LiTlCl3 (Fm-3m)

LiTlCl3 was modelled from CsTlF3 (Fm-3m) by replacing F by Cl, then replacing Cs by Li.

Method
r2SCAN: meta-GGA DFT (VASP), gave the structure
HSE06@PBE: hybrid DFT (GPAW), at the r2SCAN geometry
PBEsol: plane-wave DFT (VASP), relaxed for itself

Computing times, on virtual CPUs of a shared server
Method | k-points | One run
r2SCAN (VASP) | 5×5×5 | not given
r2SCAN (GPAW) | 5×5×5 | 17 min on 4 CPUs
PBEsol (VASP) | 5×5×5 | not given
rSCAN (VASP) | 5×5×5 | not given
HSE06@PBE (GPAW) | 3×3×3 | 79 s on 4 CPUs
One run is the wall time to compute the 10-atom cell from scratch, at fixed geometry with those k-points, plus any analysis of its bands, orbitals and charges, which differs between methods.

A machine-learned potential finds that this structure, once disturbed, distorts and gains at least 295 meV per atom. Spin-orbit coupling is left out of the properties listed below, though the crystal holds Tl.

Structure
Cubic, Fm-3m (No. 225), with a = 11.029 Å
Cl 24e (0, 0, 0.2353)
Li 8c (1/4, 1/4, 1/4)
Tl 4b (0, 0, 1/2), 4a (0, 0, 0)

Tl has 6 Cl at 2.59 to 2.92 Å.

Stability
At 0 K, PBEsol finds it unstable, with imaginary vibration at the zone centre (down to 178i cm⁻¹).

Properties
Property | Method and value
Band gap (eV) | r2SCAN gives 1.06, HSE06@PBE gives 1.43, PBEsol gives 0.53
Formation energy (eV/atom) | r2SCAN gives −1.056, PBEsol gives −0.904
Volume per atom (Å³) | r2SCAN gives 33.54, PBEsol gives 32.30
Harmonic-mean electron mass (m_e) | r2SCAN gives 0.282, PBEsol gives 0.228
Harmonic-mean hole mass (m_e) | r2SCAN gives 0.59, PBEsol gives 0.51
Highest TO phonon at Γ (cm⁻¹) | PBEsol gives 233

In r2SCAN the gap is indirect; the valence edge is mainly Cl p and Tl s; the conduction edge is mainly Tl s and Cl p. Local-orbital LDA in the program SIESTA disagrees on the band gap, giving 0.16 eV.